Crystal record: W3CoB3 (Cmcm)

The starting structure is Materials Project mp-27768.

VASP relaxed the atoms and the lattice in PBE, with PBE PAW potentials (B, Co, W_sv), a 520 eV cutoff, Gaussian smearing of 0.1 eV and 9×9×3 k-points along the computed cell's own vectors. The spins are collinear and spin–orbit coupling is left out, so no moment has an orbital part. An atom's moment is the part within a sphere round it, so the atoms' moments needn't add up to the cell's.

Computing times, on virtual CPUs of a shared Intel Xeon server
Method | k-points | Work | Runs | Total CPU time
PBE (VASP) | 9×9×3 | 1 cell of 14 atoms, relaxed | 7 | 6.3 h
A total includes any relaxation, mostly from another method's geometry, and further runs for band edges, spin states, other properties or references, whose cells and meshes can differ.

The PBE formation energy is against the pure elements, each relaxed by the same method, and has no fitted corrections. In a test on known compounds, such values lay typically 0.05 eV per atom from measured enthalpies, and over 0.18 in one case of ten. It doesn't show whether the crystal is stable against other compounds.

Property | Method and value
Net spin moment of the 14-atom cell | PBE gives 0.00 μB
Formation energy | PBE gives −0.445 eV/atom
Volume | PBE gives 10.39 Å³ per atom

In PBE the state given has no atom with a moment of 0.1 μB or more, and no gap or one of under 0.1 eV. Its spins started with sizes of 2.5 μB on Co. The crystal was first relaxed from a start with parallel spins, and two other patterns of signs were then tried at that geometry. Both ended with much the same moments as the first. An order that wasn't tried may lie lower. The relaxation kept the symmetry of the atoms and their starting spins. Any distortions of under 0.02 Å were then averaged out.

The crystal is orthorhombic, Cmcm (No. 63), with a = 3.186 Å, b = 8.461 Å, c = 10.789 Å. These and the sites are of the conventional cell, and the computed one has 14 atoms.

Element | Site | Position | Spin moment in PBE (μB)
B | 4c | 0, 0.2087, 3/4 | 0.00
B | 8f | 0, 0.0856, 0.6026 | 0.00
Co | 4b | 0, 1/2, 0 | 0.00
W | 4c | 0, 0.4985, 1/4 | 0.00
W | 8f | 0, 0.2115, 0.1067 | 0.00

The measured lattice constant a is 3.173 Å (quoted by Nowotny et al., 1969; one of 2 reports), while PBE gives 3.186 Å. The measured lattice constant b is 8.422 Å (quoted by Nowotny et al., 1969; one of 2 reports), while PBE gives 8.461 Å. The measured lattice constant c is 10.728 Å (quoted by Nowotny et al., 1969; one of 2 reports), while PBE gives 10.789 Å.